Relaxed structures: In4GaSb5

Biaxial strain was applied to In4GaSb5 in the (001) plane. Positive strain is tensile. The atoms and the rest of the lattice relaxed, so that the only stress is the imposed one.

In4GaSb5 (Imm2), -2.4% biaxial strain in the (001) plane, relaxed in r2SCAN (our DFT code):
{"group": "Imm2", "cell": {"a": 4.475, "b": 22.336, "c": 6.612}, "sites": [["Ga", "2a", 0, 0, 0.9979], ["In", "4d", 0, 0.1974, 0.0019], ["In", "4d", 0, 0.4034, 0.999], ["Sb", "2b", 0, 0.5, 0.7236], ["Sb", "4d", 0, 0.0944, 0.7566], ["Sb", "4d", 0, 0.3, 0.7568]]}

In4GaSb5 (Imm2), -2.4% biaxial strain in the (001) plane, relaxed in PBEsol (our DFT code):
{"group": "Imm2", "cell": {"a": 4.456, "b": 22.218, "c": 6.581}, "sites": [["Ga", "2a", 0, 0, 0.0012], ["In", "4d", 0, 0.1973, 0.9984], ["In", "4d", 0, 0.4033, 0.0009], ["Sb", "2b", 0, 0.5, 0.2761], ["Sb", "4d", 0, 0.0944, 0.2437], ["Sb", "4d", 0, 0.3, 0.2434]]}

In4GaSb5 (Imm2), -2.4% biaxial strain in the (001) plane, relaxed in LDA (CP2K):
{"group": "Imm2", "cell": {"a": 4.417, "b": 22.029, "c": 6.524}, "sites": [["Ga", "2a", 0, 0, 0.0014], ["In", "4d", 0, 0.1974, 0.9984], ["In", "4d", 0, 0.4034, 0.0009], ["Sb", "2b", 0, 0.5, 0.2761], ["Sb", "4d", 0, 0.0944, 0.2437], ["Sb", "4d", 0, 0.3001, 0.2434]]}

In4GaSb5 (Imm2), -1.2% biaxial strain in the (001) plane, relaxed in r2SCAN (our DFT code):
{"group": "Imm2", "cell": {"a": 4.53, "b": 22.611, "c": 6.535}, "sites": [["Ga", "2a", 0, 0, 0.0023], ["In", "4d", 0, 0.1974, 0.9981], ["In", "4d", 0, 0.4033, 0.001], ["Sb", "2b", 0, 0.5, 0.2764], ["Sb", "4d", 0, 0.0945, 0.2435], ["Sb", "4d", 0, 0.3, 0.2431]]}

In4GaSb5 (Imm2), -1.2% biaxial strain in the (001) plane, relaxed in PBEsol (our DFT code):
{"group": "Imm2", "cell": {"a": 4.511, "b": 22.492, "c": 6.501}, "sites": [["Ga", "2a", 0, 0, 0.0014], ["In", "4d", 0, 0.1974, 0.9983], ["In", "4d", 0, 0.4033, 0.0008], ["Sb", "2b", 0, 0.5, 0.2762], ["Sb", "4d", 0, 0.0945, 0.2437], ["Sb", "4d", 0, 0.3, 0.2434]]}

In4GaSb5 (Imm2), -1.2% biaxial strain in the (001) plane, relaxed in LDA (CP2K):
{"group": "Imm2", "cell": {"a": 4.471, "b": 22.299, "c": 6.445}, "sites": [["Ga", "2a", 0, 0, 0.9984], ["In", "4d", 0, 0.1974, 0.0017], ["In", "4d", 0, 0.4033, 0.9992], ["Sb", "2b", 0, 0.5, 0.724], ["Sb", "4d", 0, 0.0945, 0.7563], ["Sb", "4d", 0, 0.3001, 0.7566]]}

In4GaSb5 (Imm2), +1.2% biaxial strain in the (001) plane, relaxed in r2SCAN (our DFT code):
{"group": "Imm2", "cell": {"a": 4.64, "b": 23.16, "c": 6.379}, "sites": [["Ga", "2a", 0, 0, 0.0026], ["In", "4d", 0, 0.1974, 0.9979], ["In", "4d", 0, 0.4032, 0.001], ["Sb", "2b", 0, 0.5, 0.2764], ["Sb", "4d", 0, 0.0945, 0.2436], ["Sb", "4d", 0, 0.3001, 0.243]]}

In4GaSb5 (Imm2), +1.2% biaxial strain in the (001) plane, relaxed in PBEsol (our DFT code):
{"group": "Imm2", "cell": {"a": 4.62, "b": 23.038, "c": 6.334}, "sites": [["Ga", "2a", 0, 0, 0.0018], ["In", "4d", 0, 0.1974, 0.998], ["In", "4d", 0, 0.4031, 0.0008], ["Sb", "2b", 0, 0.5, 0.2764], ["Sb", "4d", 0, 0.0946, 0.2439], ["Sb", "4d", 0, 0.3, 0.2432]]}

In4GaSb5 (Imm2), +1.2% biaxial strain in the (001) plane, relaxed in LDA (CP2K):
{"group": "Imm2", "cell": {"a": 4.58, "b": 22.841, "c": 6.281}, "sites": [["Ga", "2a", 0, 0, 0.0019], ["In", "4d", 0, 0.1974, 0.9981], ["In", "4d", 0, 0.4031, 0.0008], ["Sb", "2b", 0, 0.5, 0.2761], ["Sb", "4d", 0, 0.0946, 0.2439], ["Sb", "4d", 0, 0.3, 0.2433]]}

In4GaSb5 (Imm2), +2.4% biaxial strain in the (001) plane, relaxed in r2SCAN (our DFT code):
{"group": "Imm2", "cell": {"a": 4.695, "b": 23.435, "c": 6.298}, "sites": [["Ga", "2a", 0, 0, 0.9971], ["In", "4d", 0, 0.1974, 0.0023], ["In", "4d", 0, 0.4031, 0.999], ["Sb", "2b", 0, 0.5, 0.7235], ["Sb", "4d", 0, 0.0946, 0.7563], ["Sb", "4d", 0, 0.3001, 0.7571]]}

In4GaSb5 (Imm2), +2.4% biaxial strain in the (001) plane, relaxed in PBEsol (our DFT code):
{"group": "Imm2", "cell": {"a": 4.675, "b": 23.311, "c": 6.249}, "sites": [["Ga", "2a", 0, 0, 0.0021], ["In", "4d", 0, 0.1974, 0.9978], ["In", "4d", 0, 0.4031, 0.0008], ["Sb", "2b", 0, 0.5, 0.2767], ["Sb", "4d", 0, 0.0946, 0.2439], ["Sb", "4d", 0, 0.3, 0.2431]]}

In4GaSb5 (Imm2), +2.4% biaxial strain in the (001) plane, relaxed in LDA (CP2K):
{"group": "Imm2", "cell": {"a": 4.634, "b": 23.112, "c": 6.198}, "sites": [["Ga", "2a", 0, 0, 0.9979], ["In", "4d", 0, 0.1974, 0.0021], ["In", "4d", 0, 0.4031, 0.9992], ["Sb", "2b", 0, 0.5, 0.7237], ["Sb", "4d", 0, 0.0947, 0.7561], ["Sb", "4d", 0, 0.3, 0.7568]]}

In4GaSb5 (Imm2), +2.4% biaxial strain in the (001) plane, other dimensions held, relaxed in r2SCAN (our DFT code):
{"group": "Imm2", "cell": {"a": 4.695, "b": 23.435, "c": 6.458}, "sites": [["Ga", "2a", 0, 0, 0.9966], ["In", "4d", 0, 0.1976, 0.0024], ["In", "4d", 0, 0.4031, 0.9992], ["Sb", "2b", 0, 0.5, 0.7242], ["Sb", "4d", 0, 0.0947, 0.7564], ["Sb", "4d", 0, 0.3001, 0.7567]]}

In4GaSb5 (Imm2), +2.4% biaxial strain in the (001) plane, other dimensions held, relaxed in PBEsol (our DFT code):
{"group": "Imm2", "cell": {"a": 4.675, "b": 23.311, "c": 6.419}, "sites": [["Ga", "2a", 0, 0, 0.9974], ["In", "4d", 0, 0.1976, 0.0023], ["In", "4d", 0, 0.4031, 0.9993], ["Sb", "2b", 0, 0.5, 0.7242], ["Sb", "4d", 0, 0.0947, 0.7561], ["Sb", "4d", 0, 0.3001, 0.7564]]}

In4GaSb5 (Imm2), +2.4% biaxial strain in the (001) plane, other dimensions held, relaxed in LDA (CP2K):
{"group": "Imm2", "cell": {"a": 4.634, "b": 23.112, "c": 6.365}, "sites": [["Ga", "2a", 0, 0, 0.9973], ["In", "4d", 0, 0.1976, 0.0022], ["In", "4d", 0, 0.4031, 0.9994], ["Sb", "2b", 0, 0.5, 0.7246], ["Sb", "4d", 0, 0.0948, 0.7561], ["Sb", "4d", 0, 0.3001, 0.7564]]}
